Computed properties of Sr2CaHf3O9 (Pm)

This crystal was built from Sr2CaTi3O9 (Pm) by replacing Ti by Hf.

We optimised the atoms and lattice with plane-wave r2SCAN in our DFT code, keeping the symmetry. We then ran the hybrid HSE06 (our DFT code) on the result.

Computing times, on virtual CPUs of a shared Intel Xeon server
Method | k-points | One run
r2SCAN (our DFT code) | 6×1×6 | 3.5 min on 16 CPUs
r2SCAN (VASP) | 6×1×6 | not given
r2SCAN+D3(BJ) (our DFT code) | 6×1×6 | 7.9 min on 8 CPUs
r2SCANh (VASP) | 3×1×3 | not given
HSE06 (our DFT code) | 3×1×3 | 6.3 min on 8 CPUs
One run is the wall time to compute the 60-atom cell from scratch, at fixed geometry with those k-points, plus any analysis of its bands, orbitals and charges, which differs between methods.

Property | Method and value
Band gap (eV) | r2SCAN gives 4.85, HSE06 gives 5.94
Formation energy (eV/atom) | r2SCAN gives −3.645
Volume per atom (Å³) | r2SCAN gives 13.35
Harmonic-mean electron mass (m_e) | r2SCAN gives 0.713

In r2SCAN the valence edge is mainly O p; the conduction edge is mainly Hf d.

At 0 K, the machine-learned potential MACE-MPA-0 finds no imaginary vibration at the zone centre.

The crystal is monoclinic (Pm). Its primitive cell in extended XYZ format, in Å:
60
Lattice="5.7783 0 0.0091 0 24.3163 0 0.0015 0 5.699" pbc="T T T"
O 0.214 12.158 2.291
O 0.225 20.251 2.438
O 0.225 4.065 2.438
O 3.091 12.158 0.582
O 2.969 20.25 0.534
O 2.969 4.066 0.534
O 5.66 8.132 3.283
O 5.66 16.185 3.283
O 5.639 0 3.269
O 2.817 8.134 5.292
O 2.817 16.182 5.292
O 2.846 0 5.305
O 4.083 13.739 4.04
O 4.077 21.871 4.018
O 4.082 5.691 4.021
O 1.194 10.56 4.531
O 1.245 18.536 4.476
O 1.239 2.333 4.48
O 1.673 9.825 1.668
O 1.648 17.897 1.624
O 1.649 1.707 1.627
O 4.568 6.385 1.193
O 4.567 14.475 1.202
O 4.573 22.562 1.187
O 1.648 6.42 1.624
O 1.673 14.492 1.668
O 1.649 22.609 1.627
O 4.567 9.841 1.202
O 4.568 17.932 1.193
O 4.573 1.754 1.187
O 4.083 10.578 4.04
O 4.082 18.625 4.021
O 4.077 2.445 4.018
O 1.194 13.756 4.531
O 1.239 21.983 4.48
O 1.245 5.781 4.476
Ca 2.628 12.158 2.905
Ca 2.643 20.25 2.894
Ca 2.643 4.066 2.894
Ca 5.52 12.158 5.674
Hf 5.775 6.084 2.856
Hf 5.766 14.132 2.856
Hf 5.769 22.268 2.853
Hf 2.883 10.184 0.021
Hf 2.895 18.239 5.702
Hf 2.895 2.054 0.005
Hf 5.766 10.184 2.856
Hf 5.775 18.232 2.856
Hf 5.769 2.049 2.853
Hf 2.883 14.133 0.021
Hf 2.895 22.262 0.005
Hf 2.895 6.078 5.702
Sr 5.607 20.253 5.677
Sr 5.607 4.064 5.677
Sr 3.069 8.113 2.808
Sr 3.069 16.203 2.808
Sr 3.05 0 2.812
Sr 0.2 8.132 0.056
Sr 0.2 16.184 0.056
Sr 0.202 0 0.048